Relaxed structures: Mo2BC

Films of Mo2BC were cut with (001) or (100) faces. Each has the bulk's composition, and bare surfaces. The in-plane lattice was held at the bulk's, and all atoms relaxed.

The (001) surface of Mo2BC (Cmcm), 9.1 Å film, relaxed in r2SCAN:
24
Lattice="8.8436 -0.0035 0 -0.5406 3.048 0 0 0 20.6215" pbc="T T F"
C 5.024 2.463 6.335
B 0.074 1.585 6.534
Mo 3.139 2.129 6.641
Mo 7.006 2.815 6.6
C 3.258 0.578 7.943
Mo 1.192 0.212 7.967
Mo 5.349 0.949 8.003
B 8.014 1.421 8.034
B 0.205 1.608 9.529
C 5 2.459 9.548
Mo 2.855 2.079 9.556
Mo 7.08 2.828 9.558
Mo 1.223 0.217 11.064
C 3.303 0.586 11.073
Mo 5.448 0.966 11.066
B 8.098 1.436 11.092
B 0.289 1.623 12.588
Mo 2.954 2.096 12.618
C 5.045 2.467 12.678
Mo 7.111 2.833 12.655
Mo 1.297 0.23 14.022
Mo 5.164 0.916 13.981
B 8.229 1.46 14.087
C 3.279 0.582 14.287

The (001) surface of Mo2BC (Cmcm), 9.1 Å film, relaxed in PBEsol:
24
Lattice="8.8125 0.0011 0 -0.5371 3.0284 0 0 0 20.6215" pbc="T T F"
C 5.003 2.449 6.369
B 0.093 1.579 6.544
Mo 6.982 2.8 6.617
Mo 3.106 2.113 6.669
Mo 1.197 0.213 7.977
C 3.249 0.576 7.976
Mo 5.324 0.944 8.015
B 7.999 1.419 8.04
B 0.208 1.599 9.536
C 4.989 2.447 9.548
Mo 2.868 2.071 9.564
Mo 7.054 2.813 9.554
Mo 1.222 0.217 11.067
C 3.286 0.583 11.074
Mo 5.408 0.959 11.057
B 8.067 1.431 11.085
B 0.276 1.611 12.582
Mo 2.951 2.085 12.607
C 5.026 2.453 12.646
Mo 7.078 2.817 12.644
Mo 1.293 0.23 14.005
Mo 5.17 0.917 13.952
B 8.182 1.451 14.078
C 3.273 0.581 14.252

The (100) surface of Mo2BC (Cmcm), 7.7 Å film, relaxed in r2SCAN:
40
Lattice="3.0659 0 0 0 17.4141 0 0 0 19.1549" pbc="T T F"
C 0.767 5.423 6.38
C 2.3 11.992 6.38
B 0.767 0.378 6.511
B 2.3 17.036 6.511
Mo 0.767 7.414 6.591
Mo 2.3 10 6.591
Mo 0.767 3.519 6.66
Mo 2.3 13.895 6.66
Mo 2.3 1.23 8.048
C 2.3 3.356 8.003
B 2.3 8.156 7.989
B 0.767 9.258 7.989
C 0.767 14.058 8.003
Mo 0.767 16.184 8.048
Mo 2.3 5.5 8.062
Mo 0.767 11.915 8.062
B 0.767 0.518 9.577
Mo 0.767 3.185 9.577
C 0.767 5.383 9.577
Mo 0.767 7.51 9.577
Mo 2.3 9.904 9.577
C 2.3 12.031 9.577
Mo 2.3 14.229 9.577
B 2.3 16.896 9.577
Mo 2.3 1.23 11.107
Mo 2.3 5.5 11.093
Mo 0.767 11.915 11.093
Mo 0.767 16.184 11.107
C 2.3 3.356 11.152
B 2.3 8.156 11.166
B 0.767 9.258 11.166
C 0.767 14.058 11.152
Mo 0.767 3.519 12.495
Mo 2.3 13.895 12.495
B 0.767 0.378 12.644
Mo 0.767 7.414 12.564
Mo 2.3 10 12.564
B 2.3 17.036 12.644
C 0.767 5.423 12.775
C 2.3 11.992 12.775

The (100) surface of Mo2BC (Cmcm), 7.7 Å film, relaxed in PBEsol:
40
Lattice="3.049 0 0 0 17.3546 0 0 0 19.1549" pbc="T T F"
C 0.762 5.392 6.403
C 2.287 11.963 6.403
B 0.762 0.401 6.524
B 2.287 16.953 6.524
Mo 0.762 7.376 6.61
Mo 2.287 9.979 6.61
Mo 0.762 3.473 6.683
Mo 2.287 13.882 6.683
Mo 2.287 1.228 8.045
C 2.287 3.336 8.026
B 2.287 8.135 8
B 0.762 9.219 8
C 0.762 14.019 8.026
Mo 0.762 16.126 8.045
Mo 2.287 5.46 8.067
Mo 0.762 11.895 8.067
B 0.762 0.513 9.577
Mo 0.762 3.196 9.577
C 0.762 5.364 9.577
Mo 0.762 7.472 9.577
Mo 2.287 9.882 9.577
C 2.287 11.991 9.577
Mo 2.287 14.158 9.577
B 2.287 16.841 9.577
Mo 2.287 1.228 11.11
C 2.287 3.336 11.129
Mo 2.287 5.46 11.088
Mo 0.762 11.895 11.088
C 0.762 14.019 11.129
Mo 0.762 16.126 11.11
B 2.287 8.135 11.155
B 0.762 9.219 11.155
Mo 0.762 3.473 12.472
Mo 0.762 7.376 12.545
Mo 2.287 9.979 12.545
Mo 2.287 13.882 12.472
B 0.762 0.401 12.631
B 2.287 16.953 12.631
C 0.762 5.392 12.752
C 2.287 11.963 12.752
